Relaxed structures: SnSi7Ge8

One point defect at a time was put into SnSi7Ge8: Si vacancy (site 1 of 5); Si vacancy (site 3 of 5); Si-on-Ge antisite (site 3 of 6). The perfect cell has 32 atoms. Its lattice was held, and the atoms relaxed.

SnSi7Ge8 (Pmm2), relaxed in r2SCAN (VASP):
{"group": "Pmm2", "cell": {"a": 3.968, "b": 7.941, "c": 11.233}, "sites": [["Ge", "1a", 0, 0, 0.1259], ["Ge", "1a", 0, 0, 0.6299], ["Ge", "1b", 0, 0.5, 0.1058], ["Ge", "1b", 0, 0.5, 0.6255], ["Ge", "2h", 0.5, 0.2359, 0.3839], ["Ge", "2h", 0.5, 0.247, 0.8723], ["Si", "1c", 0.5, 0, 0.2514], ["Si", "1c", 0.5, 0, 0.7498], ["Si", "1d", 0.5, 0.5, 0.7501], ["Si", "2g", 0, 0.245, 0.9947], ["Si", "2g", 0, 0.2452, 0.5052], ["Sn", "1d", 0.5, 0.5, 0.2495]]}

SnSi7Ge8 (Pmm2), relaxed in PBEsol (GPAW):
{"group": "Pmm2", "cell": {"a": 3.975, "b": 7.954, "c": 11.245}, "sites": [["Ge", "1c", 0.5, 0, 0.1259], ["Ge", "1c", 0.5, 0, 0.6297], ["Ge", "1d", 0.5, 0.5, 0.1065], ["Ge", "1d", 0.5, 0.5, 0.6255], ["Ge", "2g", 0, 0.2363, 0.3836], ["Ge", "2g", 0, 0.2472, 0.8724], ["Si", "1a", 0, 0, 0.2511], ["Si", "1a", 0, 0, 0.7498], ["Si", "1b", 0, 0.5, 0.7502], ["Si", "2h", 0.5, 0.2448, 0.9949], ["Si", "2h", 0.5, 0.2455, 0.5051], ["Sn", "1b", 0, 0.5, 0.2496]]}

A neutral Si vacancy (site 1 of 5) in SnSi7Ge8 (Pmm2), 32-atom cell, spin-polarized, relaxed in r2SCAN (VASP):
31
Lattice="7.936 0 0 0 -7.9407 0 -3.968 0 -11.2333" pbc="T T T"
Si 0 -6.061 -11.214
Si 0 -2.007 -11.209
Ge -2.036 -6.022 -9.906
Ge 2.036 -6.022 -9.906
Ge -2.021 -2.054 -9.894
Ge 2.021 -2.054 -9.894
Si -1.99 -4.038 -8.492
Si 1.99 -4.038 -8.492
Si -2.038 -0.066 -8.492
Si 2.038 -0.066 -8.492
Ge 0 -0.064 -7.165
Ge 0 -4.04 -7.089
Ge 3.968 -4.03 -7.077
Ge 3.968 -0.064 -7.022
Si 0 -6.057 -5.722
Si 0 -2.015 -5.724
Si 3.968 -5.981 -5.64
Si 3.968 -2.081 -5.63
Ge 1.948 -6.054 -4.294
Ge 5.988 -6.054 -4.294
Ge 1.943 -2.012 -4.285
Ge 5.993 -2.012 -4.285
Si 1.989 -0.057 -2.901
Si 5.947 -0.057 -2.901
Sn 1.614 -4.037 -2.545
Sn 6.322 -4.037 -2.545
Ge 3.968 -0.064 -1.466
Ge 0 -0.03 -1.535
Ge 3.968 -4.033 -1.243
Ge 0 -2.151 -0.252
Si 0 -5.986 -0.183

A neutral Si vacancy (site 1 of 5) in SnSi7Ge8 (Pmm2), 32-atom cell, spin-polarized, relaxed in PBEsol (GPAW):
31
Lattice="7.9509 0 0 0 -7.9545 0 -3.9754 0 -11.2447" pbc="T T T"
Si 0 -6.071 -11.223
Si 0 -2.007 -11.218
Ge -2.059 -6.02 -9.934
Ge 2.059 -6.02 -9.934
Ge -2.041 -2.062 -9.916
Ge 2.041 -2.062 -9.916
Si -1.992 -4.044 -8.505
Si 1.992 -4.044 -8.505
Si -2.057 -0.06 -8.513
Si 2.057 -0.06 -8.513
Ge 0 -0.065 -7.192
Ge 0 -4.048 -7.098
Ge 3.975 -4.034 -7.086
Ge 3.975 -0.063 -7.011
Si 0 -6.068 -5.727
Si 0 -2.02 -5.73
Si 3.975 -5.981 -5.632
Si 3.975 -2.092 -5.621
Ge 1.947 -6.056 -4.284
Ge 6.004 -6.056 -4.284
Ge 1.942 -2.035 -4.274
Ge 6.009 -2.035 -4.274
Si 1.985 -0.062 -2.896
Si 5.966 -0.062 -2.896
Sn 1.59 -4.053 -2.506
Sn 6.361 -4.053 -2.506
Ge 3.975 -0.064 -1.469
Ge 0 -0.033 -1.512
Ge 3.975 -4.038 -1.253
Ge 0 -2.22 -0.299
Si 0 -5.914 -0.249

A neutral Si vacancy (site 3 of 5) in SnSi7Ge8 (Pmm2), 32-atom cell, relaxed in r2SCAN (VASP):
31
Lattice="7.936 0 0 0 -7.9407 0 -3.968 0 -11.2333" pbc="T T T"
Si 0 -6.038 -11.167
Si 3.968 -6.007 -11.209
Si 3.968 -1.944 -11.159
Si 0 -1.943 -11.148
Ge -2.014 -6.006 -9.77
Ge 2.014 -6.006 -9.77
Ge -1.991 -1.979 -9.758
Ge 1.991 -1.979 -9.758
Si -2.009 -3.99 -8.389
Si 2.009 -3.99 -8.389
Si -2.036 -0.033 -8.345
Si 2.036 -0.033 -8.345
Ge 0 -7.939 -7.077
Ge 0 -3.97 -7.023
Ge 3.968 -3.995 -6.955
Ge 3.968 -0.108 -6.845
Si 0 -5.989 -5.669
Si 0 -1.94 -5.679
Si 3.968 -5.994 -5.616
Ge 2.145 -1.787 -4.552
Ge 5.791 -1.787 -4.552
Ge 1.975 -6.042 -4.27
Ge 5.961 -6.042 -4.27
Sn 2.012 -3.842 -2.909
Sn 5.924 -3.842 -2.909
Si 1.992 -0.039 -2.872
Si 5.944 -0.039 -2.872
Ge 0 -0.036 -1.444
Ge 3.968 -0.02 -1.435
Ge 3.968 -3.979 -1.159
Ge 0 -3.945 -1.211

A neutral Si vacancy (site 3 of 5) in SnSi7Ge8 (Pmm2), 32-atom cell, relaxed in PBEsol (GPAW):
31
Lattice="7.9509 0 0 0 -7.9545 0 -3.9754 0 -11.2447" pbc="T T T"
Si 0 -1.946 -11.158
Si 3.975 -1.945 -11.173
Si 0 -6.056 -11.148
Ge -2.037 -6.019 -9.764
Ge 2.037 -6.019 -9.764
Ge -1.994 -1.987 -9.766
Ge 1.994 -1.987 -9.766
Si -2.035 -3.992 -8.379
Si 2.035 -3.992 -8.379
Si -2.062 -0.046 -8.331
Si 2.062 -0.046 -8.331
Ge 0 -0.008 -7.081
Ge 0 -3.971 -7.037
Ge 3.975 -3.894 -6.885
Ge 3.975 -0.202 -6.765
Si 0 -5.997 -5.671
Si 3.975 -5.996 -5.654
Si 0 -1.952 -5.654
Ge 2.237 -1.785 -4.633
Ge 5.714 -1.785 -4.633
Ge 1.99 -6.047 -4.278
Ge 5.961 -6.047 -4.278
Sn 2.032 -3.824 -2.93
Sn 5.919 -3.824 -2.93
Si 2.008 -0.056 -2.89
Si 5.942 -0.056 -2.89
Ge 0 -0.051 -1.472
Ge 3.975 -0.019 -1.432
Ge 3.975 -3.995 -1.16
Ge 0 -3.939 -1.249
Si 0 -6.019 -0.003

A neutral Si-on-Ge antisite (site 3 of 6) in SnSi7Ge8 (Pmm2), 32-atom cell, relaxed in r2SCAN (VASP):
32
Lattice="7.936 0 0 0 -7.9407 0 -3.968 0 -11.2333" pbc="T T T"
Si 0.009 -5.996 -11.179
Si 3.959 -5.996 -11.179
Si 0.001 -1.948 -11.175
Si 3.967 -1.948 -11.175
Ge -1.984 -5.979 -9.811
Ge 1.984 -5.979 -9.786
Ge -1.984 -1.963 -9.8
Ge 1.984 -1.962 -9.797
Si -1.984 -7.938 -8.429
Si -1.984 -3.973 -8.43
Si 1.984 -3.964 -8.416
Si 1.984 -0.006 -8.414
Ge -0.005 -0.002 -7.071
Ge 3.973 -0.002 -7.071
Ge -0.006 -3.966 -7.019
Ge 3.974 -3.966 -7.019
Si -0.002 -5.993 -5.676
Si 3.97 -5.993 -5.676
Si -0.025 -1.944 -5.656
Si 3.993 -1.944 -5.656
Ge 1.984 -6.069 -4.312
Ge 5.952 -6.067 -4.311
Ge 1.984 -1.874 -4.31
Si 5.952 -1.867 -4.313
Sn 1.984 -3.973 -2.8
Sn 5.952 -3.944 -2.827
Si 1.984 -0.001 -2.822
Si 5.952 -0.024 -2.844
Ge -0.005 -0.005 -1.419
Ge 3.973 -0.005 -1.419
Ge -0.009 -3.97 -1.195
Ge 3.977 -3.97 -1.195

A neutral Si-on-Ge antisite (site 3 of 6) in SnSi7Ge8 (Pmm2), 32-atom cell, relaxed in PBEsol (GPAW):
32
Lattice="7.9509 0 0 0 -7.9545 0 -3.9754 0 -11.2447" pbc="T T T"
Si 0.011 -6.009 -11.193
Si 3.965 -6.009 -11.193
Si 0.001 -1.95 -11.188
Si 3.974 -1.95 -11.188
Ge -1.988 -5.988 -9.824
Ge 1.988 -5.988 -9.795
Ge -1.988 -1.968 -9.811
Ge 1.988 -1.966 -9.808
Si -1.988 -7.952 -8.437
Si -1.988 -3.98 -8.439
Si 1.988 -3.97 -8.423
Si 1.988 -0.006 -8.42
Ge -0.006 -0.002 -7.075
Ge 3.981 -0.002 -7.075
Ge -0.006 -3.971 -7.026
Ge 3.982 -3.971 -7.026
Si -0.002 -6.001 -5.68
Si 3.977 -6.001 -5.68
Si -0.027 -1.949 -5.658
Si 4.003 -1.949 -5.658
Ge 1.988 -6.076 -4.313
Ge 5.963 -6.075 -4.312
Ge 1.988 -1.881 -4.31
Si 5.963 -1.872 -4.316
Sn 1.988 -3.98 -2.803
Sn 5.963 -3.949 -2.833
Si 1.988 -0.001 -2.822
Si 5.963 -0.027 -2.847
Ge -0.006 -0.006 -1.421
Ge 3.981 -0.006 -1.421
Ge -0.01 -3.977 -1.204
Ge 3.985 -3.977 -1.204
